Relaxed structures: YPd2Au8

The outermost plane of Au on both faces of a (100) film of YPd2Au8 was replaced by Li, Cu or Ag. The film has 11 atoms in its cell. They relaxed, at the in-plane lattice that an earlier step gave it.

A (100) film of YPd2Au8, about 7 Å thick (on the ordered crystal's own axes), relaxed in PBEsol:
11
Lattice="4.066 0 0 0 6.4803 0 0 0 19.4964" pbc="T T F"
Pd 0 5.237 6.785
Au 2.033 0.603 7.13
Au 0 2.5 7.603
Au 2.033 4.366 8.301
Au 0 6.391 9.166
Y 2.033 1.897 9.748
Au 0 3.883 10.331
Au 2.033 5.908 11.195
Au 0 1.294 11.893
Au 2.033 3.191 12.366
Pd 0 5.037 12.711

A (100) film of YPd2Au8, about 7 Å thick (on the ordered crystal's own axes), relaxed in r2SCAN:
11
Lattice="4.066 0 0 0 6.4803 0 0 0 19.4964" pbc="T T F"
Pd 0 5.272 6.705
Au 2.033 0.64 7.046
Au 0 2.511 7.532
Au 2.033 4.359 8.236
Au 0 6.378 9.141
Y 2.033 1.897 9.748
Au 0 3.896 10.355
Au 2.033 5.915 11.26
Au 0 1.283 11.964
Au 2.033 3.154 12.451
Pd 0 5.002 12.791

A (100) film of YPd2Au8, about 7 Å thick (on the ordered crystal's own axes), with Li for the outermost Au, relaxed in PBEsol:
11
Lattice="4.066 0 0 0 6.4803 0 0 0 18.9265" pbc="T T F"
Pd 0 4.809 6.438
Li 2.033 0.298 6.668
Au 0 2.338 7.407
Au 2.033 4.414 8.135
Au 0 6.353 8.683
Y 2.033 1.897 9.463
Au 0 3.921 10.243
Au 2.033 5.86 10.791
Au 0 1.456 11.52
Li 2.033 3.496 12.258
Pd 0 5.466 12.488

A (100) film of YPd2Au8, about 7 Å thick (on the ordered crystal's own axes), with Li for the outermost Au, relaxed in r2SCAN:
11
Lattice="4.066 0 0 0 6.4803 0 0 0 18.9265" pbc="T T F"
Pd 0 4.773 6.345
Li 2.033 0.286 6.617
Au 0 2.298 7.334
Au 2.033 4.393 8.07
Au 0 6.326 8.639
Y 2.033 1.897 9.463
Au 0 3.948 10.288
Au 2.033 5.881 10.856
Au 0 1.496 11.593
Li 2.033 3.507 12.309
Pd 0 5.501 12.581

A (100) film of YPd2Au8, about 7 Å thick (on the ordered crystal's own axes), with Cu for the outermost Au, relaxed in PBEsol:
11
Lattice="4.066 0 0 0 6.4803 0 0 0 18.9265" pbc="T T F"
Pd 0 5.316 6.499
Cu 2.033 0.417 7.06
Au 0 2.324 7.332
Au 2.033 4.289 7.904
Au 0 6.378 8.896
Y 2.033 1.897 9.463
Au 0 3.896 10.031
Au 2.033 5.985 11.022
Au 0 1.47 11.594
Cu 2.033 3.376 11.866
Pd 0 4.958 12.427

A (100) film of YPd2Au8, about 7 Å thick (on the ordered crystal's own axes), with Cu for the outermost Au, relaxed in r2SCAN:
11
Lattice="4.066 0 0 0 6.4803 0 0 0 18.9265" pbc="T T F"
Pd 0 5.5 6.414
Cu 2.033 0.443 7.007
Au 0 2.202 7.245
Au 2.033 4.153 7.593
Au 0 6.35 8.904
Y 2.033 1.897 9.463
Au 0 3.924 10.022
Au 2.033 6.121 11.333
Au 0 1.592 11.682
Cu 2.033 3.351 11.919
Pd 0 4.774 12.512

A (100) film of YPd2Au8, about 7 Å thick (on the ordered crystal's own axes), with Ag for the outermost Au, relaxed in PBEsol:
11
Lattice="4.066 0 0 0 6.4803 0 0 0 18.9265" pbc="T T F"
Pd 0 5.082 6.485
Ag 2.033 0.524 6.765
Au 0 2.455 7.351
Au 2.033 4.385 8.083
Au 0 6.391 8.806
Y 2.033 1.897 9.463
Au 0 3.883 10.121
Au 2.033 5.889 10.844
Au 0 1.339 11.576
Ag 2.033 3.27 12.161
Pd 0 5.192 12.442

A (100) film of YPd2Au8, about 7 Å thick (on the ordered crystal's own axes), with Ag for the outermost Au, relaxed in r2SCAN:
11
Lattice="4.066 0 0 0 6.4803 0 0 0 18.9265" pbc="T T F"
Pd 0 5.073 6.391
Ag 2.033 0.521 6.659
Au 0 2.435 7.28
Au 2.033 4.367 8.018
Au 0 6.371 8.763
Y 2.033 1.897 9.463
Au 0 3.903 10.163
Au 2.033 5.907 10.909
Au 0 1.359 11.646
Ag 2.033 3.273 12.268
Pd 0 5.201 12.536
